Relaxed structures: MgSiO3

Films of MgSiO3 with (100) faces were cut to different thicknesses. Each has the bulk's composition, and bare surfaces. Indices refer to the conventional cell of the ordered crystal (C2/m). The in-plane lattice was held at the bulk's, and all atoms relaxed.

The (100) surface of MgSiO3 (C2/m), 18.9 Å film, relaxed in PBE (VASP):
30
Lattice="2.9194 0 0 0 5.6367 0 0 0 31.3358" pbc="T T F"
O 1.46 1.604 6.466
Si 0 1.43 7.292
O 0 5.556 7.921
O 0 2.733 8.344
Mg 1.46 4.252 8.311
Mg 0 2.517 10.448
O 1.46 4.043 10.398
O 1.46 1.175 10.634
Si 1.46 5.379 11.355
O 0 5.278 12.247
O 0 2.582 12.801
Si 1.46 2.481 13.696
O 1.46 1.033 14.393
Mg 0 5.325 14.547
O 1.46 3.822 14.647
O 0 5.149 16.689
Mg 1.46 3.646 16.789
O 0 2.3 16.943
Si 0 0.853 17.64
O 1.46 0.751 18.535
O 1.46 3.693 19.089
Si 0 3.592 19.981
O 0 2.158 20.702
Mg 1.46 0.817 20.887
O 0 4.927 20.938
O 1.46 0.601 22.992
Mg 0 4.719 23.024
O 1.46 3.415 23.415
Si 1.46 1.904 24.043
O 0 1.73 24.87
